Relaxed structures: ZrTi2N3

Films of ZrTi2N3 with (10-10) faces were cut to different thicknesses. Each has the bulk's composition, and bare surfaces. Indices refer to the conventional cell of the ordered crystal (P-3m1). On the cubic axes of the simpler crystal in which Ti and Zr aren't told apart, (10-10) is of the type {211}. The in-plane lattice was held at the bulk's, and all atoms relaxed.

ZrTi2N3 (P-3m1), relaxed in PBEsol (Quantum ESPRESSO):
{"group": "P-3m1", "cell": {"a": 3.06, "c": 7.491}, "sites": [["N", "1b", 0, 0, 0.5], ["N", "2d", "1/3", "2/3", 0.1836], ["Ti", "2d", "1/3", "2/3", 0.6586], ["Zr", "1a", 0, 0, 0]]}

The (10-10) surface of ZrTi2N3 (P-3m1), 5.3 Å film, relaxed in PBEsol (Quantum ESPRESSO):
12
Lattice="3.0603 0 0 0 7.4911 0 0 0 17.417" pbc="T T F"
N 0 1.322 6.635
Ti 0 4.951 6.808
Zr 1.53 0.153 7.266
N 1.53 3.854 7.434
Ti 0 2.545 8.096
N 0 6.171 8.291
N 1.53 1.32 9.126
Ti 1.53 4.947 9.321
N 0 3.637 9.983
Zr 0 7.338 10.151
Ti 1.53 2.54 10.609
N 1.53 6.169 10.782

The (10-10) surface of ZrTi2N3 (P-3m1), 8.0 Å film, relaxed in PBEsol (Quantum ESPRESSO):
18
Lattice="3.0603 0 0 0 7.4911 0 0 0 20.0672" pbc="T T F"
N 0 1.348 6.648
Ti 0 4.879 6.812
Zr 1.53 0.161 7.19
N 1.53 3.816 7.453
Ti 0 2.527 8.221
N 0 6.145 8.261
N 1.53 1.302 9.072
Ti 1.53 4.945 9.252
Zr 0 0 10.034
N 0 3.746 10.034
Ti 1.53 2.546 10.815
N 1.53 6.189 10.996
N 0 1.346 11.806
Ti 0 4.964 11.846
N 1.53 3.675 12.614
Zr 1.53 7.331 12.877
Ti 0 2.612 13.256
N 0 6.143 13.419

The (10-10) surface of ZrTi2N3 (P-3m1), 10.6 Å film, relaxed in PBEsol (Quantum ESPRESSO):
24
Lattice="3.0603 0 0 0 7.4911 0 0 0 22.7174" pbc="T T F"
N 0 1.337 6.661
Ti 0 4.839 6.802
Zr 1.53 0.135 7.17
N 1.53 3.785 7.452
Ti 0 2.503 8.237
N 0 6.132 8.237
N 1.53 1.299 9.081
Ti 1.53 4.937 9.238
Zr 0 7.46 9.977
N 0 3.726 10.051
Ti 1.53 2.576 10.938
N 1.53 6.159 10.958
N 0 1.332 11.759
Ti 0 4.915 11.779
Zr 1.53 0.031 12.74
N 1.53 3.765 12.667
Ti 0 2.554 13.48
N 0 6.192 13.637
N 1.53 1.36 14.48
Ti 1.53 4.988 14.481
N 0 3.706 15.266
Zr 0 7.356 15.548
Ti 1.53 2.652 15.915
N 1.53 6.154 16.056
